Computed properties of HfAgSn (P63mc)

This crystal was built from ScAgSn (P63mc) by replacing Sc by Hf.

How was it computed?
The geometry is from r2SCAN (500 eV cutoff) under symmetry constraints. Values from PBEsol follow a separate relaxation.

Computing times, on virtual CPUs of a shared Intel Xeon server
Method | k-points | One run
r2SCAN | 9×9×5 | 2 min on 1 CPU
PBEsol | 9×9×5 | 69 s on 1 CPU
r2SCAN+SOC | 9×9×5 | 3.4 min on 1 CPU
HSE12 | 7×7×4 | 1.7 min on 4 CPUs
HSE06 | 7×7×4 | 90 s on 4 CPUs
One run is the wall time to compute the 6-atom cell from scratch, at fixed geometry with those k-points, plus any analysis of its bands, orbitals and charges, which differs between methods.

The plasma energy is the unscreened one, from the bands' slopes on the Fermi surface, which was sampled on a fine grid of its own, and not on the k-mesh. It is not the plasmon's energy, which is shifted by transitions between bands. Among metals that have been measured, Drude fits to optical data mostly come within 10% of such values for simple and noble metals. They are up to about 40% lower for transition metals and their compounds, and lower still for strongly correlated ones. The mean over directions is a root mean square, and can be far from the value in any one direction: here the values in the basal plane and along c differ by a factor of up to 2.2. Spin-orbit coupling can matter with Hf: in tests on metals with 5d elements, it lowered the plasma energy by 5% typically and 17% at most. The product ρλ of resistivity and mean free path follows from the Fermi surface alone, which was sampled on a fine grid of its own, and not on the k-mesh. It assumes one mean free path λ for all electrons, and gives neither ρ nor λ by itself. The smaller it is, the less resistivity a thin film's or wire's surfaces add. As a guide to real films it is rough: among metals that have been measured, fits to resistivity against thickness match it for some, and are larger for most, at times tenfold. The mean over directions is a harmonic one, and can be far from the value in any one direction: here the values in the basal plane and along c differ by a factor of up to 4.3. Spin-orbit coupling can matter with Hf: in tests on W and Pt, it raised ρλ by 10 to 25%.

Where are the atoms?
The crystal is hexagonal (P63mc). Its primitive cell in fractional coordinates:
a, b, c = 4.713, 4.713, 6.315 Å; α, β, γ = 90°, 90°, 120°
Hf 0 0 0.9921
Hf 0 0 0.4921
Ag 0.3333 0.6667 0.2256
Ag 0.6667 0.3333 0.7256
Sn 0.3333 0.6667 0.7452
Sn 0.6667 0.3333 0.2452

What does the calculation predict?
Method | Formation energy (eV/atom) | Volume per atom (Å³) | Drude plasma energy (mean over directions), in eV | Resistivity times mean free path, ρλ (mean over directions), in 10⁻¹⁶ Ω m²
r2SCAN | −0.140 | 20.25 | 3.25 | 27.1
PBEsol | −0.219 | 19.75 | 3.19 | 26.0

It has no band gap in r2SCAN, and the states at the Fermi level are mainly Hf d. It has none in HSE12 or HSE06 either.

What is known of its stability?
At 0 K, PBEsol finds an imaginary vibration in a supercell of 108 atoms, which may only come from too few k-points.